Relaxed structures: TiCoGeSi

Films of TiCoGeSi with (100) faces were cut to different thicknesses. Each has the bulk's composition, and bare surfaces. Indices refer to the conventional cell of the ordered crystal (Pmn21). The in-plane lattice was held at the bulk's, and all atoms relaxed.

The (100) surface of TiCoGeSi (Pmn21), 3.8 Å film, relaxed in r2SCAN (VASP):
8
Lattice="5.7053 0 0 0 4.9591 0 0 0 14.9037" pbc="T T F"
Ge 1.434 0.529 6.196
Si 4.845 1.995 6.396
Ti 2.312 3.027 6.788
Co 5.082 4.367 6.802
Ti 3.394 0.548 8.115
Co 0.623 1.888 8.102
Si 0.861 4.474 8.508
Ge 4.271 3.008 8.708

The (100) surface of TiCoGeSi (Pmn21), 3.8 Å film, relaxed in PBEsol (GPAW):
8
Lattice="5.6233 0 0 0 4.9543 0 0 0 14.9037" pbc="T T F"
Ge 1.439 0.532 6.194
Si 4.781 1.992 6.383
Ti 2.26 3.027 6.793
Co 5.004 4.357 6.777
Ti 3.364 0.55 8.111
Co 0.62 1.88 8.127
Si 0.842 4.469 8.521
Ge 4.184 3.009 8.71

The (100) surface of TiCoGeSi (Pmn21), 5.7 Å film, relaxed in r2SCAN (VASP):
12
Lattice="5.7053 0 0 0 4.9591 0 0 0 16.8074" pbc="T T F"
Ge 1.538 0.605 6.248
Si 4.99 1.953 6.389
Ti 2.272 3.026 6.737
Co 5.18 4.425 6.669
Ti 3.339 0.659 8.404
Co 0.495 1.609 8.404
Ge 4.195 3.155 8.404
Si 0.854 4.313 8.404
Ti 2.272 3.026 10.071
Co 5.18 4.425 10.138
Si 4.99 1.953 10.419
Ge 1.538 0.605 10.559

The (100) surface of TiCoGeSi (Pmn21), 5.7 Å film, relaxed in PBEsol (GPAW):
12
Lattice="5.6233 0 0 0 4.9543 0 0 0 16.8074" pbc="T T F"
Ge 1.552 0.594 6.24
Si 4.924 1.954 6.376
Ti 2.216 3.023 6.726
Co 5.079 4.428 6.659
Ti 3.324 0.658 8.404
Co 0.505 1.616 8.404
Ge 4.102 3.146 8.404
Si 0.839 4.306 8.404
Ti 2.216 3.023 10.081
Co 5.079 4.428 10.149
Si 4.924 1.954 10.431
Ge 1.552 0.594 10.567

The (100) surface of TiCoGeSi (Pmn21), 7.6 Å film, relaxed in r2SCAN (VASP):
16
Lattice="5.7053 0 0 0 4.9591 0 0 0 18.7111" pbc="T T F"
Ge 1.514 0.597 6.248
Si 4.811 1.917 6.391
Ti 2.378 3.039 6.726
Co 5.135 4.493 6.763
Co 0.516 1.733 8.247
Ti 3.343 0.672 8.35
Si 0.853 4.191 8.419
Ge 4.201 3.195 8.485
Ge 1.504 0.715 10.226
Si 4.853 1.712 10.292
Ti 2.362 3.151 10.361
Co 5.189 4.213 10.464
Co 0.57 2.013 11.948
Ti 3.327 0.559 11.985
Si 0.894 4.396 12.32
Ge 4.191 3.076 12.463

The (100) surface of TiCoGeSi (Pmn21), 7.6 Å film, relaxed in PBEsol (GPAW):
16
Lattice="5.6233 0 0 0 4.9543 0 0 0 18.7111" pbc="T T F"
Ge 1.522 0.6 6.233
Si 4.781 1.949 6.364
Ti 2.302 3.048 6.704
Co 5.055 4.475 6.735
Ti 3.316 0.673 8.339
Co 0.516 1.7 8.262
Si 0.831 4.185 8.427
Ge 4.094 3.187 8.469
Ge 1.53 0.71 10.242
Si 4.792 1.708 10.284
Ti 2.308 3.151 10.372
Co 5.107 4.177 10.449
Ti 3.321 0.571 12.008
Co 0.568 1.998 11.976
Si 0.842 4.426 12.348
Ge 4.102 3.077 12.478
